Relaxed structures: Al4SbPAs2

One point defect at a time was put into Al4SbPAs2: Al vacancy (next to 3 As and 1 Sb); Li interstitial. The perfect cell has 32 atoms. Its lattice was held, and the atoms relaxed.

A neutral Al vacancy (next to 3 As and 1 Sb) in Al4SbPAs2 (Pm), 32-atom cell, relaxed in PBEsol (Quantum ESPRESSO):
31
Lattice="0 -4.6887 6.639 -8.1191 -7.0331 0.0002 8.1191 -7.0331 0.0002" pbc="T T T"
Al -2.099 -10.645 0.02
Al -1.96 -3.611 0.02
Al 0.071 -13.697 0.111
Al 0.105 -7.149 0.146
Al 3.955 -7.149 0.146
Al -4.131 -6.664 0.111
Al 2.03 -3.605 0.064
As 2.03 -10.592 2.4
P -0.005 -14 2.467
As -6.089 -10.507 2.512
As -2.022 -10.521 2.482
As 6.082 -10.521 2.482
P 0.025 -7.08 2.524
P 4.035 -7.08 2.524
P -4.054 -6.967 2.467
Al -2.056 -12.909 3.158
Al -2.004 -5.876 3.158
Al 2.03 -5.88 3.181
Al -0.024 -16.308 3.265
Al 2.03 -12.924 3.276
Al 0.078 -9.41 3.317
Al 3.981 -9.41 3.317
Al -4.036 -9.275 3.265
As 0.081 -16.099 5.759
Sb -6.089 -12.847 5.807
Sb -2.125 -12.837 5.794
As 0.061 -9.515 5.833
As 3.999 -9.515 5.833
As -4.14 -9.066 5.759
Sb -1.935 -5.804 5.794
Sb 2.03 -13.696 5.924

A neutral Li interstitial in Al4SbPAs2 (Pm), 32-atom cell, relaxed in PBEsol (Quantum ESPRESSO):
33
Lattice="0 -4.6887 6.639 -8.1191 -7.0331 0.0002 8.1191 -7.0331 0.0002" pbc="T T T"
Al -2.034 -10.667 0.042
Al 2.034 -10.667 0.042
Al -4.061 -6.926 0.11
Al 0 -6.927 0.145
Al 4.061 -6.926 0.11
Al -2.01 -3.634 0.05
Al 2.01 -3.634 0.05
Al 0 -13.969 0.191
P 0 -13.984 2.529
As -2.033 -10.521 2.498
As 2.033 -10.521 2.498
P -4.137 -7.074 2.479
P 4.137 -7.074 2.479
P 0 -7.01 2.527
As -2.005 -3.529 2.518
As 2.005 -3.529 2.518
Al -2.134 -5.984 3.119
Al 2.134 -5.984 3.119
Al -2.038 -12.892 3.207
Al 2.038 -12.892 3.207
Al 0 -16.233 3.263
Al -4.075 -9.345 3.316
Al 0 -9.313 3.306
Al 4.075 -9.345 3.316
Li 0 -4.703 4.144
As 0 -16.427 5.774
Sb -2.025 -12.91 5.82
Sb 2.025 -12.91 5.82
As -4.05 -9.367 5.805
As 0 -9.385 5.794
As 4.05 -9.367 5.805
Sb -2.034 -5.881 5.778
Sb 2.034 -5.881 5.778
